Computed properties of MnPtPd2Ni4 (Pmmm)

The starting structure is that of MnNi3 (Pm-3m), with 1/2 of the Mn replaced by Pt and 1/3 of the Ni replaced by Pd in one ordered arrangement.

We optimised the atoms and lattice with plane-wave PBE in VASP, keeping the symmetry. We then ran all-electron LDA (VWN) (FLEUR) on the result. For comparison we relaxed it with the machine-learned potential MACE-MPA-0.

Computing times, on virtual CPUs of a shared server
Method | k-points | One run
PBE (VASP) | 11×11×5 | not given
LDA (VWN) (FLEUR) | 11×11×5 | 15 min on 4 CPUs
MACE-MPA-0 | n/a | under 1 s on 1 CPU
One run is the wall time to compute the 8-atom cell from scratch, at fixed geometry with those k-points, plus any analysis of its bands, orbitals and charges, which differs between methods.

The density of states is a broadened average over interpolated bands, and can be 20% or more from the value at the Fermi level itself. The formation energy's elemental references include antiferromagnetic fcc Mn. Bulk MnPtPd2Ni4 was computed with parallel spins. At its relaxed geometry under PBE, one antiparallel start ends about 35 meV per magnetic atom higher, and no other order was tried.

data_MnPtPd2Ni4
_symmetry_space_group_name_H-M 'Pmmm'
_symmetry_Int_Tables_number 47
_cell_length_a 3.646
_cell_length_b 3.763
_cell_length_c 7.59
_cell_angle_alpha 90
_cell_angle_beta 90
_cell_angle_gamma 90
loop_
_atom_site_label
_atom_site_fract_x
_atom_site_fract_y
_atom_site_fract_z
Mn1 0 0 0.5
Ni1 0.5 0.5 0
Ni2 0.5 0 0.2539
Ni3 0.5 0.5 0.5
Pd1 0 0.5 0.2578
Pt1 0 0 0

At 0 K, MACE-MPA-0 finds no imaginary vibration in a supercell of 32 atoms.

Property | PBE | MACE-MPA-0 | LDA (VWN)
Formation energy (eV/atom) | −0.066 | −0.072 | n/a
Spin moment per atom (μB) | 0.87 | n/a | 0.82
Volume per atom (Å³) | 13.02 | 13.07 | n/a
Bulk modulus (GPa) | n/a | 183 | n/a
Density of states at E_F (states/eV per atom) | 1.45 | n/a | 1.58

It has no band gap in PBE, and the states at the Fermi level are mainly Ni d.